Relaxed structures: UAu2Si2

In UAu2Si2, every U atom was replaced by La or Gd. Each began in the structure of UAu2Si2, and the atoms and the lattice relaxed within its symmetry.

UAu2Si2 (P4/nmm), spin-polarized, not the ground state, unstable to distortion according to a learned potential, relaxed in BEEF-vdW (VASP):
{"group": "P4/nmm", "origin": 2, "cell": {"a": 4.391, "c": 10.022}, "sites": [["Au", "2a", 0.25, 0.75, 0], ["Au", "2c", 0.25, 0.25, 0.6228], ["Si", "2b", 0.25, 0.75, 0.5], ["Si", "2c", 0.25, 0.25, 0.8642], ["U", "2c", 0.25, 0.25, 0.2564]]}

UAu2Si2 (P4/nmm), spin-polarized, not the ground state, unstable to distortion according to a learned potential, relaxed in r2SCAN (VASP):
{"group": "P4/nmm", "origin": 2, "cell": {"a": 4.366, "c": 9.883}, "sites": [["Au", "2a", 0.25, 0.75, 0], ["Au", "2c", 0.25, 0.25, 0.6224], ["Si", "2b", 0.25, 0.75, 0.5], ["Si", "2c", 0.25, 0.25, 0.8663], ["U", "2c", 0.25, 0.25, 0.2546]]}

UAu2Si2 (P4/nmm), spin-polarized, not the ground state, unstable to distortion according to a learned potential, relaxed in HSE06 (our DFT code):
{"group": "P4/nmm", "origin": 2, "cell": {"a": 4.3, "c": 10.303}, "sites": [["Au", "2a", 0.25, 0.75, 0], ["Au", "2c", 0.25, 0.25, 0.6268], ["Si", "2b", 0.25, 0.75, 0.5], ["Si", "2c", 0.25, 0.25, 0.8643], ["U", "2c", 0.25, 0.25, 0.2532]]}

LaAu2Si2 (P4/nmm), relaxed in BEEF-vdW (VASP):
{"group": "P4/nmm", "origin": 2, "cell": {"a": 4.468, "c": 10.147}, "sites": [["Au", "2a", 0.25, 0.75, 0], ["Au", "2c", 0.25, 0.25, 0.6221], ["La", "2c", 0.25, 0.25, 0.2541], ["Si", "2b", 0.25, 0.75, 0.5], ["Si", "2c", 0.25, 0.25, 0.8673]]}

LaAu2Si2 (P4/nmm), relaxed in r2SCAN (VASP):
{"group": "P4/nmm", "origin": 2, "cell": {"a": 4.426, "c": 10.062}, "sites": [["Au", "2a", 0.25, 0.75, 0], ["Au", "2c", 0.25, 0.25, 0.6215], ["La", "2c", 0.25, 0.25, 0.2529], ["Si", "2b", 0.25, 0.75, 0.5], ["Si", "2c", 0.25, 0.25, 0.8683]]}

LaAu2Si2 (P4/nmm), relaxed in HSE06 (our DFT code):
{"group": "P4/nmm", "origin": 2, "cell": {"a": 4.409, "c": 10.088}, "sites": [["Au", "2a", 0.25, 0.75, 0], ["Au", "2c", 0.25, 0.25, 0.622], ["La", "2c", 0.25, 0.25, 0.2538], ["Si", "2b", 0.25, 0.75, 0.5], ["Si", "2c", 0.25, 0.25, 0.8677]]}

GdAu2Si2 (P4/nmm), spin-polarized, relaxed in PBEsol (our DFT code):
{"group": "P4/nmm", "origin": 2, "cell": {"a": 4.289, "c": 10.019}, "sites": [["Au", "2a", 0.25, 0.75, 0], ["Au", "2c", 0.25, 0.25, 0.6273], ["Gd", "2c", 0.25, 0.25, 0.2524], ["Si", "2b", 0.25, 0.75, 0.5], ["Si", "2c", 0.25, 0.25, 0.8663]]}

GdAu2Si2 (P4/nmm), spin-polarized, relaxed in BEEF-vdW (VASP):
{"group": "P4/nmm", "origin": 2, "cell": {"a": 4.365, "c": 10.194}, "sites": [["Au", "2a", 0.25, 0.75, 0], ["Au", "2c", 0.25, 0.25, 0.6277], ["Gd", "2c", 0.25, 0.25, 0.2531], ["Si", "2b", 0.25, 0.75, 0.5], ["Si", "2c", 0.25, 0.25, 0.8658]]}

GdAu2Si2 (P4/nmm), spin-polarized, relaxed in r2SCAN (VASP):
{"group": "P4/nmm", "origin": 2, "cell": {"a": 4.27, "c": 10.289}, "sites": [["Au", "2a", 0.25, 0.75, 0], ["Au", "2c", 0.25, 0.25, 0.6304], ["Gd", "2c", 0.25, 0.25, 0.2483], ["Si", "2b", 0.25, 0.75, 0.5], ["Si", "2c", 0.25, 0.25, 0.865]]}

GdAu2Si2 (P4/nmm), spin-polarized, relaxed in HSE06 (our DFT code):
{"group": "P4/nmm", "origin": 2, "cell": {"a": 4.256, "c": 10.351}, "sites": [["Au", "2a", 0.25, 0.75, 0], ["Au", "2c", 0.25, 0.25, 0.6311], ["Gd", "2c", 0.25, 0.25, 0.2482], ["Si", "2b", 0.25, 0.75, 0.5], ["Si", "2c", 0.25, 0.25, 0.8645]]}

LaAu2Si2 (P4/nmm), held on the lattice of UAu2Si2, relaxed in PBEsol (our DFT code):
{"group": "P4/nmm", "origin": 2, "cell": {"a": 4.323, "c": 9.754}, "sites": [["Au", "2a", 0.25, 0.75, 0], ["Au", "2c", 0.25, 0.25, 0.6218], ["La", "2c", 0.25, 0.25, 0.2544], ["Si", "2b", 0.25, 0.75, 0.5], ["Si", "2c", 0.25, 0.25, 0.868]]}

LaAu2Si2 (P4/nmm), held on the lattice of UAu2Si2, relaxed in BEEF-vdW (VASP):
{"group": "P4/nmm", "origin": 2, "cell": {"a": 4.391, "c": 10.023}, "sites": [["Au", "2a", 0.25, 0.75, 0], ["Au", "2c", 0.25, 0.25, 0.6227], ["La", "2c", 0.25, 0.25, 0.2545], ["Si", "2b", 0.25, 0.75, 0.5], ["Si", "2c", 0.25, 0.25, 0.8668]]}

LaAu2Si2 (P4/nmm), held on the lattice of UAu2Si2, relaxed in r2SCAN (VASP):
{"group": "P4/nmm", "origin": 2, "cell": {"a": 4.365, "c": 9.887}, "sites": [["Au", "2a", 0.25, 0.75, 0], ["Au", "2c", 0.25, 0.25, 0.6216], ["La", "2c", 0.25, 0.25, 0.2536], ["Si", "2b", 0.25, 0.75, 0.5], ["Si", "2c", 0.25, 0.25, 0.8681]]}

LaAu2Si2 (P4/nmm), held on the lattice of UAu2Si2, relaxed in HSE06 (our DFT code):
{"group": "P4/nmm", "origin": 2, "cell": {"a": 4.299, "c": 10.307}, "sites": [["Au", "2a", 0.25, 0.75, 0], ["Au", "2c", 0.25, 0.25, 0.6264], ["La", "2c", 0.25, 0.25, 0.2519], ["Si", "2b", 0.25, 0.75, 0.5], ["Si", "2c", 0.25, 0.25, 0.8656]]}
